Relaxed structures: VNbS4

Sheets with different numbers of (001) layers were taken from layered VNbS4, stacked as in the bulk. Indices refer to the conventional cell of the ordered crystal (Pm). On the hexagonal axes of the simpler crystal in which V and Nb aren't told apart, (001) is of the type {0001}. Each sheet stands free in vacuum, and its atoms and in-plane lattice relaxed.

A sheet of VNbS4 (Pm), 1 layer, spin-polarized, relaxed in PBE+D3(BJ) (VASP):
6
Lattice="3.241 0 0 0 5.6032 0 0 0 16.0998" pbc="T T F"
S 1.621 0.99 6.491
S 0 3.681 6.539
Nb 0 0.002 8.046
V 1.621 2.795 8.046
S 1.621 0.99 9.601
S 0 3.681 9.552

A sheet of VNbS4 (Pm), 2 layers, spin-polarized, relaxed in PBE+D3(BJ) (VASP):
12
Lattice="3.236 0 0 0 5.5933 0 0 0 21.9036" pbc="T T F"
S 1.618 0.991 6.454
S 0 3.671 6.507
Nb 0 0.002 8.01
V 1.618 2.787 8.019
S 0 3.675 9.513
S 1.618 0.983 9.565
S 1.618 2.858 12.335
S 0 5.549 12.38
Nb 0 1.875 13.881
V 1.618 4.662 13.874
S 1.618 2.863 15.444
S 0 5.544 15.39
